Relaxed structures: Li2ScMnS4

One point defect at a time was put into Li2ScMnS4: S vacancy (next to 3 Li, 2 Mn and 1 Sc); Li-on-Mn antisite; Cu interstitial. The perfect cell has 32 atoms. Its lattice was held, and the atoms relaxed.

Li2ScMnS4 (P2/m), spin-polarized, relaxed in r2SCAN:
{"group": "P2/m", "cell": {"a": 6.209, "b": 3.641, "c": 6.38, "beta": 108.57}, "sites": [["Li", "1a", 0, 0, 0], ["Li", "1e", 0.5, 0.5, 0], ["Mn", "1f", 0, 0.5, 0.5], ["S", "2m", 0.2391, 0, 0.7369], ["S", "2n", 0.2417, 0.5, 0.266], ["Sc", "1g", 0.5, 0, 0.5]]}

Li2ScMnS4 (P2/m), spin-polarized, relaxed in PBEsol:
{"group": "P2/m", "cell": {"a": 6.118, "b": 3.579, "c": 6.306, "beta": 108.68}, "sites": [["Li", "1a", 0, 0, 0], ["Li", "1e", 0.5, 0.5, 0], ["Mn", "1f", 0, 0.5, 0.5], ["S", "2m", 0.2346, 0, 0.735], ["S", "2n", 0.2395, 0.5, 0.2631], ["Sc", "1g", 0.5, 0, 0.5]]}

A neutral S vacancy (next to 3 Li, 2 Mn and 1 Sc) in Li2ScMnS4 (P2/m), 32-atom cell, spin-polarized, relaxed in r2SCAN:
31
Lattice="4.1712 0 6.0523 -6.209 7.2821 -0.0065 -6.209 -7.2821 -0.0065" pbc="T T T"
Li -6.226 -3.629 -0.004
Li -6.226 3.629 -0.004
Li -3.073 -2.168 0.052
Li -6.281 0 0.126
Li -3.073 2.168 0.052
S -8.277 -3.523 1.518
S -5.082 -1.798 1.504
S -8.252 0 1.493
S -5.082 1.798 1.504
S -8.277 3.523 1.518
S -5.293 -5.497 1.678
S -5.293 5.497 1.678
S -1.835 0 1.819
Mn -1.102 -2.004 2.918
Sc -10.146 0 2.934
Mn -1.102 2.004 2.918
Sc -4.125 -3.657 3.017
Mn -7.202 -1.773 3.026
Sc -4.119 0 3.009
Mn -7.202 1.773 3.026
Sc -4.125 3.657 3.017
S -0.064 -3.58 4.419
S -2.933 -1.819 4.431
S -2.933 1.819 4.431
S -0.064 3.58 4.419
S -3.188 -5.508 4.536
S -6.162 0 4.508
S -3.188 5.508 4.536
Li -5.155 -1.765 6.022
Li -8.265 0 5.992
Li -5.155 1.765 6.022

A neutral S vacancy (next to 3 Li, 2 Mn and 1 Sc) in Li2ScMnS4 (P2/m), 32-atom cell, spin-polarized, relaxed in PBEsol:
31
Lattice="4.1013 0 5.9718 -6.1184 7.1575 0.0028 -6.1184 -7.1575 0.0028" pbc="T T T"
Li -6.126 -3.589 0.012
Li -6.126 3.589 0.012
Li -3.009 -2.058 0.081
Li -6.174 0 0.084
Li -3.009 2.058 0.081
S -8.145 -3.446 1.516
S -5.044 -1.775 1.493
S -8.103 0 1.493
S -5.044 1.775 1.493
S -8.145 3.446 1.516
S -5.221 -5.404 1.651
S -5.221 5.404 1.651
S -1.822 0 1.768
Mn -1.107 -1.985 2.868
Sc -10.005 0 2.908
Mn -1.107 1.985 2.868
Sc -4.073 -3.59 2.999
Mn -7.099 -1.732 3.002
Sc -4.059 0 2.977
Mn -7.099 1.732 3.002
Sc -4.073 3.59 2.999
S -0.08 -3.532 4.374
S -2.895 -1.784 4.399
S -2.895 1.784 4.399
S -0.08 3.532 4.374
S -3.112 -5.408 4.493
S -6.105 0 4.453
S -3.112 5.408 4.493
Li -5.113 -1.767 5.939
Li -8.143 0 5.948
Li -5.113 1.767 5.939

A neutral Li-on-Mn antisite in Li2ScMnS4 (P2/m), 32-atom cell, spin-polarized, relaxed in r2SCAN:
{"group": "C2/m", "cell": {"a": 12.418, "b": 14.564, "c": 7.35, "beta": 124.63}, "sites": [["Li", "2a", 0, 0, 0], ["Li", "2b", 0, 0.5, 0], ["Li", "2d", 0, 0.5, 0.5], ["Li", "4g", 0, 0.2539, 0], ["Li", "8j", 0.2452, 0.3794, 0.9917], ["Mn", "2c", 0, 0, 0.5], ["Mn", "4h", 0, 0.249, 0.5], ["S", "4i", 0.2386, 0.5, 0.2449], ["S", "4i", 0.2418, 0, 0.2488], ["S", "8j", 0.0002, 0.1239, 0.2824], ["S", "8j", 0.0007, 0.3595, 0.7353], ["S", "8j", 0.2339, 0.2496, 0.7296], ["Sc", "8j", 0.2439, 0.3772, 0.4969]]}

A neutral Li-on-Mn antisite in Li2ScMnS4 (P2/m), 32-atom cell, spin-polarized, relaxed in PBEsol:
{"group": "C2/m", "cell": {"a": 12.237, "b": 14.315, "c": 7.245, "beta": 124.45}, "sites": [["Li", "2a", 0, 0, 0], ["Li", "2b", 0, 0.5, 0], ["Li", "2d", 0, 0.5, 0.5], ["Li", "4g", 0, 0.2508, 0], ["Li", "8j", 0.2464, 0.3779, 0.9917], ["Mn", "2c", 0, 0, 0.5], ["Mn", "4h", 0, 0.2517, 0.5], ["S", "4i", 0.2424, 0, 0.2463], ["S", "4i", 0.246, 0, 0.7432], ["S", "8j", 0.0004, 0.362, 0.7392], ["S", "8j", 0.0011, 0.1257, 0.72], ["S", "8j", 0.2334, 0.2496, 0.7321], ["Sc", "8j", 0.2463, 0.3764, 0.5009]]}

A neutral Cu interstitial in Li2ScMnS4 (P2/m), 32-atom cell, spin-polarized, relaxed in r2SCAN:
33
Lattice="4.1712 0 6.0523 -6.209 7.2821 -0.0065 -6.209 -7.2821 -0.0065" pbc="T T T"
Li -6.239 -3.641 0.003
Li -3.155 -1.841 0.025
Li -12.383 0.018 -0.005
Li -6.174 -0.018 0.001
Li -9.364 1.841 0.018
Cu -4.062 3.641 0.528
S -5.234 -5.464 1.597
S -2.051 -3.641 1.582
S -5.234 -1.818 1.597
S -8.2 0.023 1.607
S -1.991 -0.023 1.613
S -5.15 1.861 1.565
S -2.045 3.641 1.62
S -5.15 5.422 1.565
Sc -4.111 -7.266 3.021
Sc -4.11 -3.641 3.02
Mn -1.011 -1.865 3.034
Mn -7.246 -1.764 3.019
Sc -4.111 -0.017 3.021
Mn -1.037 1.764 3.025
Mn -7.22 1.865 3.027
Sc -4.129 3.641 3.219
S -6.223 0.023 4.436
S -0.014 -0.023 4.443
S -0.092 3.641 4.387
S -3.055 -5.452 4.474
S -0.027 -3.641 4.533
S -3.055 -1.83 4.474
S -3.025 1.777 4.507
S -3.025 5.505 4.507
Li -4.965 -1.401 5.968
Li 1.244 1.401 5.974
Li -2.361 3.641 5.984

A neutral Cu interstitial in Li2ScMnS4 (P2/m), 32-atom cell, spin-polarized, relaxed in PBEsol:
33
Lattice="4.1013 0 5.9718 -6.1184 7.1575 0.0028 -6.1184 -7.1575 0.0028" pbc="T T T"
Li -6.154 -3.579 0.024
Li -3.1 -1.797 0.031
Li -12.202 0.017 0.017
Li -6.084 -0.017 0.015
Li -9.219 1.797 0.033
Cu -4.004 3.579 0.541
S -5.173 -5.368 1.568
S -1.997 -3.579 1.578
S -5.173 -1.79 1.568
S -8.066 0.031 1.601
S -1.947 -0.031 1.598
S -5.104 1.822 1.552
S -1.997 3.579 1.618
S -5.104 5.335 1.552
Sc -4.056 -7.141 2.984
Sc -4.058 -3.579 2.984
Mn -1 -1.836 3
Mn -7.148 -1.734 2.989
Sc -4.056 -0.017 2.984
Mn -1.03 1.734 2.986
Mn -7.119 1.836 3.003
Sc -4.077 3.579 3.196
S -0.107 3.579 4.328
S -2.99 -5.358 4.428
S -2.99 -1.8 4.428
S -6.162 0.024 4.377
S -0.044 -0.024 4.375
S -0.061 -3.579 4.475
S -2.978 1.738 4.47
S -2.978 5.419 4.47
Li -4.905 -1.394 5.894
Li 1.214 1.394 5.891
Li -2.32 3.579 5.907
